Crystal record: CsLiSe (P-6m2)

CsLiSe was built from CsLiS (P-6m2) by replacing S by Se.

Method
VASP relaxed the cell in r2SCAN, with PBE PAW potentials (Li_sv, Se, Cs_sv), a 520 eV cutoff, Gaussian smearing of 0.02 eV. That geometry also served for the hybrid HSE06 (VASP).

Computing times, on virtual CPUs of a shared Intel Xeon server
Method | k-points | One run
r2SCAN (VASP) | 9×9×6 | not given
r2SCAN+D3(BJ) (GPAW) | 9×9×6 | 59 s on 2 CPUs
TASK (VASP) | 9×9×6 | not given
HSE06 (VASP) | 5×5×3 | not given
DD-PBE0 (VASP) | 5×5×3 | not given
RPA@r2SCAN (VASP) | n/a | not given
One run is the wall time to compute the 3-atom cell from scratch, at fixed geometry with those k-points, plus any analysis of its bands, orbitals and charges, which differs between methods. One run of DD-PBE0 (VASP) leaves out the run for its permittivity. The RPA's time for a cell covers about twenty starts of its program, on the primitive cell and several k-meshes, which count as one run.

A mobility here is the drift mobility that phonons alone allow, with no impurities, defects or alloy disorder; a Hall mobility can be 0.6 to 2 times that. It is from the Boltzmann equation at the r2SCAN geometry, with bands fitted to a separate HSE06 run and spin–orbit coupling added. The phonons and couplings are PBEsol's, as the program for them takes no meta-GGA. The phonons are adjusted to match the speeds of sound and zone-centre vibrations of r2SCAN (VASP), and PBEsol's permittivity is lowered by a rule tuned to measured ones. In tests with r2SCAN the mobility was 0.7 to 1.2 times the highest measured one for the purest crystals (Si, Ge, GaAs and InP). Across 33 crystals this ratio was typically 1.3, as it was with PBEsol, and between 0.8 and 5 in four cases out of five. A change of under about 10% can be numerical.

Properties
Method | Band gap (eV) | Formation energy (eV/atom) | Volume per atom (Å³) | Electron mobility at 300 K (mean over directions), in cm²/(V s)
r2SCAN | 2.52 | −1.337 | 30.97 | 67.8
HSE06 | 2.93 | n/a | n/a | n/a

In r2SCAN the gap is nearly direct; the valence edge is mainly Se p; the conduction edge is mainly Cs s, Se s and Cs d. TASK in the program VASP disagrees on the band gap, giving 4.41 eV. Local-orbital PBEsol+D3(BJ) in the program SIESTA disagrees on the volume per atom, giving 28.21 Å³.

Stability
At 0 K, r2SCAN finds no imaginary vibration at the zone centre. The RPA's numerical error is about 5 meV per atom in a crystal with a clear gap and 15 in one without, or at times three times that, so it doesn't resolve smaller differences. In RPA@r2SCAN (VASP), at the r2SCAN geometry, this crystal's formation energy from the elements is −1.358 eV/atom.

Structure
The crystal is hexagonal (P-6m2). Its primitive cell in POSCAR format:
CsLiSe
1.0
4.4485 0 0
-2.2243 3.8525 0
0 0 5.421
Li Se Cs
1 1 1
Direct
0.3333 0.6667 0.5
0.6667 0.3333 0.5
0 0 0